Crystal record: NaLa2RbTe4 (P2/m)

This crystal was derived from NaLa2TlTe4 (P2/m) by replacing Tl by Rb.

Method
HSE06: hybrid DFT (our DFT code), gave the structure
r2SCAN: meta-GGA DFT (our DFT code), relaxed for itself
MACE-MPA-0: machine-learned potential, relaxed for itself
B3LYP: hybrid DFT (our DFT code), relaxed for itself

Computing times, on virtual CPUs of a shared AMD EPYC server
Method | k-points | One run
HSE06 (our DFT code) | 3×5×3 | 66 s on 2 CPUs
r2SCAN (our DFT code) | 3×5×3 | 41 s on 1 CPU
B3LYP (our DFT code) | 2×4×2 | 98 s on 1 CPU
G0W0@PBE (VASP) | 2×3×2 | not given
MACE-MPA-0 | n/a | under 1 s on 1 CPU
One run is the wall time to compute the 8-atom cell from scratch, at fixed geometry with those k-points, plus any analysis of its bands, orbitals and charges, which differs between methods. Semilocal runs correct the energies, forces and stresses of B3LYP (our DFT code) for a coarse k-mesh, and a single run's time leaves them out.

Spin-orbit coupling is left out of the properties listed below, though the crystal holds Te. B3LYP is a global hybrid with parameters that were fitted to molecules.

Structure
The crystal is monoclinic (P2/m). Its primitive cell in fractional coordinates:
a, b, c = 8.126, 4.693, 8.546 Å; α, β, γ = 90°, 108.64°, 90°
Na 0 0 0
Te 0.2354 0 0.717
Te 0.7646 0 0.283
Te 0.2538 0.5 0.2768
Te 0.7462 0.5 0.7232
La 0 0.5 0.5
La 0.5 0 0.5
Rb 0.5 0.5 0

Rb has 6 Te at 3.55 to 3.56 Å; Na has 6 Te at 3.50 to 3.53 Å; La has 6 Te at 3.21 to 3.27 Å.

Properties
Band gap (eV): HSE06 gives 2.20, r2SCAN gives 1.96, B3LYP gives 2.77
Formation energy (eV/atom): HSE06 gives −1.640, r2SCAN gives −1.692, MACE-MPA-0 gives −1.460
Volume per atom (Å³): HSE06 gives 38.60, r2SCAN gives 38.75, MACE-MPA-0 gives 39.44, B3LYP gives 40.50
Bulk modulus (GPa): MACE-MPA-0 gives 25, B3LYP gives 24
Harmonic-mean hole mass (m_e): r2SCAN gives 0.52
Shear modulus (GPa): MACE-MPA-0 gives 14, B3LYP gives 13
Debye temperature from elasticity (K): MACE-MPA-0 gives 166, B3LYP gives 164

In HSE06 the gap is nearly direct. rSCAN in the program GPAW has no result, as it didn't converge within the allowed steps.

Stability
At 0 K, HSE06 finds no imaginary vibration at the zone centre.